Relaxed structures: Ga4As3Sb

In Ga4As3Sb, every Sb atom was replaced by P or Bi. Each began in the structure of Ga4As3Sb, and the atoms and the lattice relaxed within its symmetry.

Ga4As3Bi (Pmm2), relaxed in PBEsol (VASP):
{"group": "Pmm2", "cell": {"a": 4.11, "b": 8.246, "c": 5.829}, "sites": [["As", "1b", 0, 0.5, 0.25], ["As", "2h", 0.5, 0.2609, 0.7495], ["Bi", "1a", 0, 0, 0.2484], ["Ga", "1c", 0.5, 0, 0.5381], ["Ga", "1d", 0.5, 0.5, 0.4887], ["Ga", "2g", 0, 0.2689, 0.9879]]}
